Relaxed structures: WMoS4

One point defect at a time was put into WMoS4: S vacancy (site 1 of 4); Mo-on-W antisite. The perfect cell has 48 atoms. Its lattice was held, and the atoms relaxed.

A neutral S vacancy (site 1 of 4) in WMoS4 (P-3m1), 48-atom cell, relaxed in PBE+D3(BJ) (VASP):
{"group": "P3m1", "cell": {"a": 6.302, "c": 24.2}, "sites": [["Mo", "1a", 0, 0, 0.3753], ["Mo", "1b", "1/3", "2/3", 0.6249], ["Mo", "3d", 0.3333, 0.1667, 0.6249], ["Mo", "3d", 0.5, 0, 0.3753], ["S", "1a", 0, 0, 0.1908], ["S", "1a", 0, 0, 0.5602], ["S", "1a", 0, 0, 0.6895], ["S", "1b", "1/3", "2/3", 0.3106], ["S", "1b", "1/3", "2/3", 0.44], ["S", "1b", "1/3", "2/3", 0.81], ["S", "1b", "1/3", "2/3", 0.9402], ["S", "3d", 0, 0.5, 0.6895], ["S", "3d", 0.0015, 0.5008, 0.06], ["S", "3d", 0.3327, 0.1663, 0.9402], ["S", "3d", 0.3333, 0.1667, 0.44], ["S", "3d", 0.3334, 0.1667, 0.3107], ["S", "3d", 0.3335, 0.1668, 0.8099], ["S", "3d", 0.5, 0, 0.5602], ["S", "3d", 0.503, 0.006, 0.1892], ["W", "1a", 0, 0, 0.8749], ["W", "1b", "1/3", "2/3", 0.1247], ["W", "3d", 0.3241, 0.162, 0.1248], ["W", "3d", 0.5, 0, 0.8751]]}
